Hexagonal Dy3Zr7Cr3As3 from first principles

The starting structure is that of Zr10Al3Sb3 (P-62m), with the Zr on one of its sites replaced by Dy, Al replaced by Cr, and Sb replaced by As.

Method
VASP relaxed the atoms and the lattice in PBE, with PBE PAW potentials (Cr_pv, As, Zr_sv, Dy_3), a 520 eV cutoff, Gaussian smearing of 0.1 eV and 4×4×5 k-points along the computed cell's own vectors. The spins are collinear and spin–orbit coupling is left out, so no moment has an orbital part. An atom's moment is the part within a sphere round it, so the atoms' moments needn't add up to the cell's. In a test, such moments on V to Ni lay typically 0.2 to 0.4 μB from measured ordered moments. In a test, a search of spin orders like the one below ended with antiparallel spins for three in four known antiferromagnets, and with parallel ones for seven in eight ferromagnets.

Computing times, on virtual CPUs of a shared Intel Xeon server
Method | k-points | Work | Runs | Total CPU time
PBE (VASP) | 4×4×5 | 1 cell of 16 atoms, relaxed | 4 | 2.1 h
A total includes any relaxation, mostly from another method's geometry, and further runs for band edges, spin states, other properties or references, whose cells and meshes can differ.

A machine-learned potential finds that the relaxed structure, once disturbed, distorts and gains about 22 meV per atom or more. The 4f electrons of Dy are frozen in the core, as in Dy³⁺, so no computed moment includes theirs. By Hund's rules the free ion has 10 μB, from spin and orbit together, and a crystal's field can lower that. The PBE formation energy is against the pure elements, each relaxed by the same method, and has no fitted corrections. In a test on known compounds, such values lay typically 0.05 eV per atom from measured enthalpies, and over 0.18 in one case of ten. It doesn't show whether the crystal is stable against other compounds.

Results
Property | Method and value
Net spin moment of the 16-atom cell, without the 4f electrons of Dy | PBE gives 7.84 μB
Formation energy | PBE gives −0.284 eV/atom
Volume | PBE gives 21.34 Å³ per atom

In PBE the state given has parallel spins, and no gap or one of under 0.1 eV. Its spins started with sizes of 3 μB on Cr. The crystal was first relaxed from a start with parallel spins, and one other pattern of signs was then tried at that geometry. The first state is the one given. The other had antiparallel spins that don't cancel, with a net moment of 2.43 μB for this cell, and lay 36 meV per atom of Cr above it. An order that wasn't tried may lie lower. The relaxation kept the symmetry of the atoms and their starting spins. Any distortions of under 0.02 Å were then averaged out.

Structure
The crystal is hexagonal (P-62m). Its 16-atom cell in fractional coordinates:
a, b, c = 8.223, 8.223, 5.829 Å; α, β, γ = 90°, 90°, 120°
Cr 0.3802 0.3802 0.5
Cr 0.6198 0 0.5
Cr 0 0.6198 0.5
As 0.5977 0.5977 0
As 0.4023 0 0
As 0 0.4023 0
Zr 0.6667 0.3333 0.7437
Zr 0.3333 0.6667 0.7437
Zr 0.3333 0.6667 0.2563
Zr 0.6667 0.3333 0.2563
Zr 0.7367 0.7367 0.5
Zr 0.2633 0 0.5
Zr 0 0.2633 0.5
Dy 0.2451 0.2451 0
Dy 0.7549 0 0
Dy 0 0.7549 0

Spin moments in μB, without the 4f electrons of Dy, in the same order of atoms:
PBE: 2.71 2.71 2.71 0.01 0.01 0.01 −0.08 −0.08 −0.08 −0.08 −0.20 −0.20 −0.20 0.05 0.05 0.05